Relaxed structures: MoSi2C3

In MoSi2C3, every Si atom was replaced by Ge, Zr or Hf. Each began in the structure of MoSi2C3, and the atoms and the lattice relaxed within its symmetry.

MoSi2C3 (P3m1), relaxed in WC (GPAW):
{"group": "P3m1", "cell": {"a": 3.095, "c": 8.055}, "sites": [["C", "1a", 0, 0, 0.9769], ["C", "1b", "1/3", "2/3", 0.3525], ["C", "1c", "2/3", "1/3", 0.665], ["Mo", "1b", "1/3", "2/3", 0.0913], ["Si", "1a", 0, 0, 0.7389], ["Si", "1c", "2/3", "1/3", 0.4253]]}

MoSi2C3 (P3m1), relaxed in OFR2 (VASP):
{"group": "P3m1", "cell": {"a": 3.101, "c": 8.079}, "sites": [["C", "1a", 0, 0, 0.9762], ["C", "1b", "1/3", "2/3", 0.3533], ["C", "1c", "2/3", "1/3", 0.6651], ["Mo", "1b", "1/3", "2/3", 0.0911], ["Si", "1a", 0, 0, 0.7388], ["Si", "1c", "2/3", "1/3", 0.4255]]}

MoSi2C3 (P3m1), relaxed in HSE06 (our DFT code):
{"group": "P3m1", "cell": {"a": 3.088, "c": 8.038}, "sites": [["C", "1a", 0, 0, 0.9775], ["C", "1b", "1/3", "2/3", 0.3533], ["C", "1c", "2/3", "1/3", 0.6653], ["Mo", "1b", "1/3", "2/3", 0.0905], ["Si", "1a", 0, 0, 0.7381], ["Si", "1c", "2/3", "1/3", 0.4253]]}

MoGe2C3 (P3m1), relaxed in PBEsol (our DFT code):
{"group": "P3m1", "cell": {"a": 3.192, "c": 8.284}, "sites": [["C", "1a", 0, 0, 0.9875], ["C", "1b", "1/3", "2/3", 0.3408], ["C", "1c", "2/3", "1/3", 0.6653], ["Ge", "1a", 0, 0, 0.7441], ["Ge", "1c", "2/3", "1/3", 0.4225], ["Mo", "1b", "1/3", "2/3", 0.0898]]}

MoGe2C3 (P3m1), relaxed in WC (GPAW):
{"group": "P3m1", "cell": {"a": 3.203, "c": 8.299}, "sites": [["C", "1a", 0, 0, 0.9887], ["C", "1b", "1/3", "2/3", 0.3395], ["C", "1c", "2/3", "1/3", 0.6653], ["Ge", "1a", 0, 0, 0.7446], ["Ge", "1c", "2/3", "1/3", 0.4224], ["Mo", "1b", "1/3", "2/3", 0.0896]]}

MoGe2C3 (P3m1), relaxed in OFR2 (VASP):
{"group": "P3m1", "cell": {"a": 3.203, "c": 8.312}, "sites": [["C", "1a", 0, 0, 0.9873], ["C", "1b", "1/3", "2/3", 0.3409], ["C", "1c", "2/3", "1/3", 0.6654], ["Ge", "1a", 0, 0, 0.7441], ["Ge", "1c", "2/3", "1/3", 0.4227], ["Mo", "1b", "1/3", "2/3", 0.0895]]}

MoGe2C3 (P3m1), relaxed in HSE06 (our DFT code):
{"group": "P3m1", "cell": {"a": 3.191, "c": 8.277}, "sites": [["C", "1a", 0, 0, 0.988], ["C", "1b", "1/3", "2/3", 0.3414], ["C", "1c", "2/3", "1/3", 0.6655], ["Ge", "1a", 0, 0, 0.7433], ["Ge", "1c", "2/3", "1/3", 0.4224], ["Mo", "1b", "1/3", "2/3", 0.0894]]}

MoZr2C3 (P3m1), relaxed in PBEsol (our DFT code):
{"group": "P3m1", "cell": {"a": 3.464, "c": 8.517}, "sites": [["C", "1a", 0, 0, 0.0275], ["C", "1b", "1/3", "2/3", 0.3078], ["C", "1c", "2/3", "1/3", 0.6628], ["Mo", "1b", "1/3", "2/3", 0.082], ["Zr", "1a", 0, 0, 0.759], ["Zr", "1c", "2/3", "1/3", 0.4108]]}

MoZr2C3 (P3m1), relaxed in WC (GPAW):
{"group": "P3m1", "cell": {"a": 3.462, "c": 8.516}, "sites": [["C", "1a", 0, 0, 0.0266], ["C", "1b", "1/3", "2/3", 0.3084], ["C", "1c", "2/3", "1/3", 0.6628], ["Mo", "1b", "1/3", "2/3", 0.0824], ["Zr", "1a", 0, 0, 0.7588], ["Zr", "1c", "2/3", "1/3", 0.411]]}

MoZr2C3 (P3m1), relaxed in OFR2 (VASP):
{"group": "P3m1", "cell": {"a": 3.481, "c": 8.555}, "sites": [["C", "1a", 0, 0, 0.0268], ["C", "1b", "1/3", "2/3", 0.3085], ["C", "1c", "2/3", "1/3", 0.6626], ["Mo", "1b", "1/3", "2/3", 0.0826], ["Zr", "1a", 0, 0, 0.7586], ["Zr", "1c", "2/3", "1/3", 0.4108]]}

MoZr2C3 (P3m1), relaxed in HSE06 (our DFT code):
{"group": "P3m1", "cell": {"a": 3.473, "c": 8.547}, "sites": [["C", "1a", 0, 0, 0.0268], ["C", "1b", "1/3", "2/3", 0.3082], ["C", "1c", "2/3", "1/3", 0.6617], ["Mo", "1b", "1/3", "2/3", 0.0851], ["Zr", "1a", 0, 0, 0.7577], ["Zr", "1c", "2/3", "1/3", 0.4105]]}

MoHf2C3 (P3m1), relaxed in PBEsol (our DFT code):
{"group": "P3m1", "cell": {"a": 3.436, "c": 8.466}, "sites": [["C", "1a", 0, 0, 0.0216], ["C", "1b", "1/3", "2/3", 0.312], ["C", "1c", "2/3", "1/3", 0.6627], ["Hf", "1a", 0, 0, 0.7575], ["Hf", "1c", "2/3", "1/3", 0.4122], ["Mo", "1b", "1/3", "2/3", 0.0841]]}

MoHf2C3 (P3m1), relaxed in WC (GPAW):
{"group": "P3m1", "cell": {"a": 3.444, "c": 8.485}, "sites": [["C", "1a", 0, 0, 0.0222], ["C", "1b", "1/3", "2/3", 0.3113], ["C", "1c", "2/3", "1/3", 0.6627], ["Hf", "1a", 0, 0, 0.7578], ["Hf", "1c", "2/3", "1/3", 0.4121], ["Mo", "1b", "1/3", "2/3", 0.0839]]}

MoHf2C3 (P3m1), relaxed in OFR2 (VASP):
{"group": "P3m1", "cell": {"a": 3.448, "c": 8.491}, "sites": [["C", "1a", 0, 0, 0.02], ["C", "1b", "1/3", "2/3", 0.3134], ["C", "1c", "2/3", "1/3", 0.6626], ["Hf", "1a", 0, 0, 0.7567], ["Hf", "1c", "2/3", "1/3", 0.4124], ["Mo", "1b", "1/3", "2/3", 0.0849]]}

MoHf2C3 (P3m1), relaxed in HSE06 (our DFT code):
{"group": "P3m1", "cell": {"a": 3.451, "c": 8.506}, "sites": [["C", "1a", 0, 0, 0.0219], ["C", "1b", "1/3", "2/3", 0.3118], ["C", "1c", "2/3", "1/3", 0.6617], ["Hf", "1a", 0, 0, 0.7567], ["Hf", "1c", "2/3", "1/3", 0.4115], ["Mo", "1b", "1/3", "2/3", 0.0865]]}

MoGe2C3 (P3m1), held on the lattice of MoSi2C3, relaxed in r2SCAN (our DFT code):
{"group": "P3m1", "cell": {"a": 3.1, "c": 8.059}, "sites": [["C", "1a", 0, 0, 0.9839], ["C", "1b", "1/3", "2/3", 0.3438], ["C", "1c", "2/3", "1/3", 0.665], ["Ge", "1a", 0, 0, 0.7433], ["Ge", "1c", "2/3", "1/3", 0.4237], ["Mo", "1b", "1/3", "2/3", 0.0903]]}

MoGe2C3 (P3m1), held on the lattice of MoSi2C3, relaxed in PBEsol (our DFT code):
{"group": "P3m1", "cell": {"a": 3.089, "c": 8.048}, "sites": [["C", "1a", 0, 0, 0.984], ["C", "1b", "1/3", "2/3", 0.3427], ["C", "1c", "2/3", "1/3", 0.6647], ["Ge", "1a", 0, 0, 0.7438], ["Ge", "1c", "2/3", "1/3", 0.4238], ["Mo", "1b", "1/3", "2/3", 0.091]]}

MoGe2C3 (P3m1), held on the lattice of MoSi2C3, relaxed in WC (GPAW):
{"group": "P3m1", "cell": {"a": 3.095, "c": 8.056}, "sites": [["C", "1a", 0, 0, 0.9854], ["C", "1b", "1/3", "2/3", 0.341], ["C", "1c", "2/3", "1/3", 0.6647], ["Ge", "1a", 0, 0, 0.7445], ["Ge", "1c", "2/3", "1/3", 0.4237], ["Mo", "1b", "1/3", "2/3", 0.0907]]}

MoGe2C3 (P3m1), held on the lattice of MoSi2C3, relaxed in OFR2 (VASP):
{"group": "P3m1", "cell": {"a": 3.102, "c": 8.078}, "sites": [["C", "1a", 0, 0, 0.9839], ["C", "1b", "1/3", "2/3", 0.343], ["C", "1c", "2/3", "1/3", 0.6649], ["Ge", "1a", 0, 0, 0.7436], ["Ge", "1c", "2/3", "1/3", 0.424], ["Mo", "1b", "1/3", "2/3", 0.0907]]}

MoGe2C3 (P3m1), held on the lattice of MoSi2C3, relaxed in HSE06 (our DFT code):
{"group": "P3m1", "cell": {"a": 3.088, "c": 8.037}, "sites": [["C", "1a", 0, 0, 0.9848], ["C", "1b", "1/3", "2/3", 0.3429], ["C", "1c", "2/3", "1/3", 0.665], ["Ge", "1a", 0, 0, 0.7432], ["Ge", "1c", "2/3", "1/3", 0.4237], ["Mo", "1b", "1/3", "2/3", 0.0904]]}
